Relaxed structures: Li3AgCl4

In Li3AgCl4, a fraction x of the Li atoms was replaced by Na. Every composition used one cell of 8 atoms with 3 of these sites, and the atoms and the lattice relaxed.

Li3AgCl4 (R-3m), relaxed in PBEsol (GPAW):
{"group": "R-3m", "cell": {"a": 3.643, "c": 36.377}, "sites": [["Ag", "3a", 0, 0, 0], ["Cl", "6c", 0, 0, 0.1268], ["Cl", "6c", 0, 0, 0.3807], ["Li", "3b", 0, 0, 0.5], ["Li", "6c", 0, 0, 0.2465]]}
